Relaxed structures: FeCoGa

One point defect at a time was put into FeCoGa: Fe vacancy; Fe-on-Co antisite; Ga-on-Co antisite. The perfect cell has 27 atoms. Its lattice was held, and the atoms relaxed.

A neutral Fe vacancy in FeCoGa (I4mm), 27-atom cell, spin-polarized, relaxed in PBEsol:
{"group": "I4mm", "cell": {"a": 8.52, "c": 8.579}, "sites": [["Co", "2a", 0, 0, 0.6641], ["Co", "8c", 0.1747, 0.1747, 0.1447], ["Co", "8d", 0, 0.3204, 0.662], ["Fe", "8c", 0.1575, 0.1575, 0.493], ["Fe", "8d", 0, 0.3479, 0.0029], ["Ga", "2a", 0, 0, 0.2943], ["Ga", "8c", 0.1617, 0.1617, 0.842], ["Ga", "8d", 0, 0.3299, 0.3145]]}

A neutral Fe vacancy in FeCoGa (I4mm), 27-atom cell, spin-polarized, relaxed in r2SCAN (doubtful):
{"group": "I4mm", "cell": {"a": 8.782, "c": 8.511}, "sites": [["Co", "2a", 0, 0, 0.6407], ["Co", "8c", 0.1695, 0.1695, 0.1483], ["Co", "8d", 0, 0.3287, 0.6541], ["Fe", "8c", 0.1689, 0.1689, 0.5016], ["Fe", "8d", 0, 0.3387, 0.0059], ["Ga", "2a", 0, 0, 0.3131], ["Ga", "8c", 0.1585, 0.1585, 0.8312], ["Ga", "8d", 0, 0.3297, 0.3192]]}

A neutral Fe-on-Co antisite in FeCoGa (I4mm), 27-atom cell, spin-polarized, relaxed in PBEsol:
{"group": "I4mm", "cell": {"a": 8.52, "c": 8.579}, "sites": [["Co", "8c", 0.1648, 0.1648, 0.8236], ["Co", "8d", 0, 0.3364, 0.3199], ["Fe", "2a", 0, 0, 0.3129], ["Fe", "2a", 0, 0, 0.6647], ["Fe", "8c", 0.1696, 0.1696, 0.167], ["Fe", "8d", 0, 0.3305, 0.6657], ["Ga", "2a", 0, 0, 0.9963], ["Ga", "8c", 0.1662, 0.1662, 0.487], ["Ga", "8d", 0, 0.3335, 0.9918]]}

A neutral Fe-on-Co antisite in FeCoGa (I4mm), 27-atom cell, spin-polarized, relaxed in r2SCAN (doubtful):
{"group": "I4mm", "cell": {"a": 8.782, "c": 8.511}, "sites": [["Co", "8c", 0.1655, 0.1655, 0.8189], ["Co", "8d", 0, 0.3349, 0.3159], ["Fe", "2a", 0, 0, 0.3145], ["Fe", "2a", 0, 0, 0.6708], ["Fe", "8c", 0.1682, 0.1682, 0.17], ["Fe", "8d", 0, 0.3322, 0.6708], ["Ga", "2a", 0, 0, 0.9934], ["Ga", "8c", 0.1672, 0.1672, 0.4883], ["Ga", "8d", 0, 0.3336, 0.9899]]}

A neutral Ga-on-Co antisite in FeCoGa (I4mm), 27-atom cell, spin-polarized, relaxed in PBEsol:
{"group": "I4mm", "cell": {"a": 8.52, "c": 8.579}, "sites": [["Co", "8c", 0.1659, 0.1659, 0.8242], ["Co", "8d", 0, 0.3356, 0.3208], ["Fe", "2a", 0, 0, 0.661], ["Fe", "8c", 0.1693, 0.1693, 0.1635], ["Fe", "8d", 0, 0.3304, 0.6656], ["Ga", "2a", 0, 0, 0.3109], ["Ga", "2a", 0, 0, 0.9869], ["Ga", "8c", 0.1702, 0.1702, 0.4933], ["Ga", "8d", 0, 0.3336, 0.9914]]}

A neutral Ga-on-Co antisite in FeCoGa (I4mm), 27-atom cell, spin-polarized, relaxed in r2SCAN (doubtful):
{"group": "I4mm", "cell": {"a": 8.782, "c": 8.511}, "sites": [["Co", "8c", 0.168, 0.168, 0.8135], ["Co", "8d", 0, 0.3304, 0.3196], ["Fe", "2a", 0, 0, 0.6637], ["Fe", "8c", 0.1618, 0.1618, 0.1672], ["Fe", "8d", 0, 0.3378, 0.6695], ["Ga", "2a", 0, 0, 0.3354], ["Ga", "2a", 0, 0, 0.977], ["Ga", "8c", 0.1752, 0.1752, 0.4975], ["Ga", "8d", 0, 0.3317, 0.9871]]}
